Computed properties of V4GaAlB4 (Cmmm)

V4GaAlB4 was modelled from Mn4GaAlB4 (Cmmm; itself made from Mn2AlB2 by substitution) by replacing Mn by V.

Structure relaxed by PBEsol in the program VASP. Relaxed separately: the machine-learned potential MACE-MPA-0.

Computing times, on virtual CPUs of a shared server
Method | k-points | One run
PBEsol (VASP) | 11×6×11 | 3.8 min on 2 CPUs
MACE-MPA-0 | n/a | under 1 s on 1 CPU
One run is the wall time to compute the 10-atom cell from scratch, at fixed geometry with those k-points, plus any analysis of its bands, orbitals and charges, which differs between methods.

The density of states is a broadened average over interpolated bands, and can be 20% or more from the value at the Fermi level itself.

The crystal is orthorhombic, Cmmm (No. 65), with a = 2.991 Å, b = 10.986 Å, c = 6.090 Å. Its sites are B 4i (0, 0.2076, 0), 4j (0, 0.2095, 1/2); Al 2a (0, 0, 0); V 8n (0, 0.3536, 0.251); Ga 2d (0, 0, 1/2).

At 0 K, MACE-MPA-0 finds no imaginary vibration in a supercell of 20 atoms.

Method | Formation energy (eV/atom) | Volume per atom (Å³) | Bulk modulus (GPa) | Density of states at E_F (states/eV per atom)
PBEsol | −0.600 | 10.01 | n/a | 0.93
MACE-MPA-0 | −0.617 | 10.24 | 238 | n/a

It has no band gap in PBEsol, and the states at the Fermi level are mainly V d.